Au2In6Bi (P-3m1)

Au2In6Bi was built from Au2In6Sn (P-3m1; itself made from AuIn2 by substitution) by rearranging the Sn and Au atoms into a pattern of space group P3m1, then replacing Sn by Bi.

How was it computed?
VASP relaxed the cell in PBEsol, with PBE PAW potentials (In_d, Au, Bi_d), a 450 eV cutoff, Gaussian smearing of 0.1 eV. A copy was also relaxed with the machine-learned potential SevenNet-0.

Computing times, on virtual CPUs of a shared server
Method | k-points | One run
PBEsol (VASP) | 7×7×1 | 3.5 min on 4 CPUs
r2SCAN (VASP) | 7×7×1 | 15 min on 8 CPUs
SevenNet-0 | n/a | under 1 s on 1 CPU
One run is the wall time to compute the 18-atom cell from scratch, at fixed geometry with those k-points, plus any analysis of its bands, orbitals and charges, which differs between methods.

The density of states is a broadened average over interpolated bands, and can be 20% or more from the value at the Fermi level itself.

Where are the atoms?
The crystal is trigonal (P-3m1). Its primitive cell in extended XYZ format, in Å:
18
Lattice="-2.3512 4.0725 0 -2.3512 -4.0725 0 0 0 24.5944" pbc="T T T"
In -2.351 1.357 0.538
In -2.351 1.357 14.119
In -2.351 -1.357 12.182
In -2.351 -1.357 23.208
In -2.351 -1.357 4.214
In -2.351 -1.357 17.783
In 0 0 2.278
In 0 0 15.858
In 0 0 9.013
In 0 0 21.463
In -2.351 1.357 7.383
In -2.351 1.357 19.528
Bi 0 0 5.624
Bi -2.351 1.357 10.772
Au 0 0 18.661
Au -2.351 1.357 22.33
Au -2.351 -1.357 1.43
Au -2.351 -1.357 14.967

What is known of its stability?
At 0 K, SevenNet-0 finds no imaginary vibration in a supercell of 72 atoms.

What does the calculation predict?
Formation energy (eV/atom): PBEsol gives −0.131, SevenNet-0 gives −0.160
Volume per atom (Å³): PBEsol gives 26.17, SevenNet-0 gives 27.89
Bulk modulus (GPa): SevenNet-0 gives 38
Density of states within 0.4 eV of E_F (states/eV per atom): PBEsol gives 0.39

It has no band gap in PBEsol, and the states at the Fermi level are mainly In p and In s.